Relaxed structures: BaSrZnN2

In BaSrZnN2, every Ba atom was replaced by Mg or Ca. Each began in the structure of BaSrZnN2, and the atoms and the lattice relaxed within its symmetry.

BaSrZnN2 (I4mm), relaxed in r2SCAN (VASP):
{"group": "I4mm", "cell": {"a": 4.029, "c": 12.881}, "sites": [["Ba", "2a", 0, 0, 0.9996], ["N", "2a", 0, 0, 0.2027], ["N", "2a", 0, 0, 0.4864], ["Sr", "2a", 0, 0, 0.6852], ["Zn", "2a", 0, 0, 0.3445]]}

BaSrZnN2 (I4mm), relaxed in PBEsol (VASP):
{"group": "I4mm", "cell": {"a": 3.986, "c": 12.778}, "sites": [["Ba", "2a", 0, 0, 0.9999], ["N", "2a", 0, 0, 0.2016], ["N", "2a", 0, 0, 0.4868], ["Sr", "2a", 0, 0, 0.6857], ["Zn", "2a", 0, 0, 0.3444]]}

BaSrZnN2 (I4mm), relaxed in MS0 (VASP):
{"group": "I4mm", "cell": {"a": 4.027, "c": 12.849}, "sites": [["Ba", "2a", 0, 0, 0.9996], ["N", "2a", 0, 0, 0.2025], ["N", "2a", 0, 0, 0.4862], ["Sr", "2a", 0, 0, 0.6853], ["Zn", "2a", 0, 0, 0.3447]]}

BaSrZnN2 (I4mm), relaxed in LDA (SIESTA):
{"group": "I4mm", "cell": {"a": 3.927, "c": 12.726}, "sites": [["Ba", "2a", 0, 0, 0.9995], ["N", "2a", 0, 0, 0.2017], ["N", "2a", 0, 0, 0.4865], ["Sr", "2a", 0, 0, 0.6864], ["Zn", "2a", 0, 0, 0.3443]]}

MgSrZnN2 (I4mm), unstable to distortion according to a learned potential, relaxed in r2SCAN (VASP):
{"group": "I4mm", "cell": {"a": 3.629, "c": 12.333}, "sites": [["Mg", "2a", 0, 0, 0.0181], ["N", "2a", 0, 0, 0.191], ["N", "2a", 0, 0, 0.4867], ["Sr", "2a", 0, 0, 0.6829], ["Zn", "2a", 0, 0, 0.3397]]}

MgSrZnN2 (I4mm), unstable to distortion according to a learned potential, relaxed in PBEsol (VASP):
{"group": "I4mm", "cell": {"a": 3.601, "c": 12.307}, "sites": [["Mg", "2a", 0, 0, 0.017], ["N", "2a", 0, 0, 0.1916], ["N", "2a", 0, 0, 0.4873], ["Sr", "2a", 0, 0, 0.6824], ["Zn", "2a", 0, 0, 0.34]]}

MgSrZnN2 (I4mm), unstable to distortion according to a learned potential, relaxed in LDA (SIESTA):
{"group": "I4mm", "cell": {"a": 3.54, "c": 12.289}, "sites": [["Mg", "2a", 0, 0, 0.0151], ["N", "2a", 0, 0, 0.1933], ["N", "2a", 0, 0, 0.4876], ["Sr", "2a", 0, 0, 0.6817], ["Zn", "2a", 0, 0, 0.3407]]}

CaSrZnN2 (I4mm), relaxed in r2SCAN (VASP):
{"group": "I4mm", "cell": {"a": 3.738, "c": 12.659}, "sites": [["Ca", "2a", 0, 0, 0.0063], ["N", "2a", 0, 0, 0.198], ["N", "2a", 0, 0, 0.4868], ["Sr", "2a", 0, 0, 0.6846], ["Zn", "2a", 0, 0, 0.3427]]}

CaSrZnN2 (I4mm), relaxed in PBEsol (VASP):
{"group": "I4mm", "cell": {"a": 3.709, "c": 12.562}, "sites": [["Ca", "2a", 0, 0, 0.0064], ["N", "2a", 0, 0, 0.1973], ["N", "2a", 0, 0, 0.4875], ["Sr", "2a", 0, 0, 0.6846], ["Zn", "2a", 0, 0, 0.3427]]}

CaSrZnN2 (I4mm), relaxed in MS0 (VASP):
{"group": "I4mm", "cell": {"a": 3.741, "c": 12.656}, "sites": [["Ca", "2a", 0, 0, 0.005], ["N", "2a", 0, 0, 0.1987], ["N", "2a", 0, 0, 0.4868], ["Sr", "2a", 0, 0, 0.6851], ["Zn", "2a", 0, 0, 0.3429]]}

CaSrZnN2 (I4mm), relaxed in LDA (SIESTA):
{"group": "I4mm", "cell": {"a": 3.646, "c": 12.495}, "sites": [["Ca", "2a", 0, 0, 0.0061], ["N", "2a", 0, 0, 0.1975], ["N", "2a", 0, 0, 0.4877], ["Sr", "2a", 0, 0, 0.6843], ["Zn", "2a", 0, 0, 0.3429]]}
